Computed properties of MoWN2 (P4/mmm)

This crystal was modelled from TiNbN2 (P4/mmm; itself made from TiN by substitution) by replacing Nb by W, then replacing Ti by Mo.

Method
We optimised the atoms and lattice with plane-wave PBE in VASP, keeping the symmetry. For comparison we relaxed it with the machine-learned potential SevenNet-l3i5.

Computing times, on virtual CPUs of a shared server
Method | k-points | One run
PBE (VASP) | 12×12×8 | 52 s on 1 CPU
rSCAN (VASP) | 12×12×8 | 2.6 min on 1 CPU
SevenNet-l3i5 | n/a | under 1 s on 1 CPU
One run is the wall time to compute the 4-atom cell from scratch, at fixed geometry with those k-points, plus any analysis of its bands, orbitals and charges, which differs between methods.

A machine-learned potential finds that this structure, once disturbed, distorts and gains at least 237 meV per atom. The Fermi velocity is from interpolated bands, which at times puts it 10 to 20% too low. The density of states is a broadened average over interpolated bands, and can be 20% or more from the value at the Fermi level itself.

Structure
The crystal is tetragonal (P4/mmm). Its primitive cell in extended XYZ format, in Å:
4
Lattice="2.1776 0 2.1776 2.1776 0 -2.1776 0 4.3323 0" pbc="T T T"
N 0 2.166 0
N 2.178 0 0
Mo 2.178 2.166 0
W 0 0 0

Properties
Formation energy (eV/atom): PBE gives 0.124, SevenNet-l3i5 gives 0.094
Volume per atom (Å³): PBE gives 10.27, SevenNet-l3i5 gives 10.43
Density of states at E_F (states/eV per atom): PBE gives 0.76
Mean Fermi velocity (10⁵ m/s): PBE gives 5.2

It has no band gap in PBE, and the states at the Fermi level are mainly Mo d and W d.

Stability
At 0 K, SevenNet-l3i5 finds it unstable against strain. In PBE it is unstable against its elements.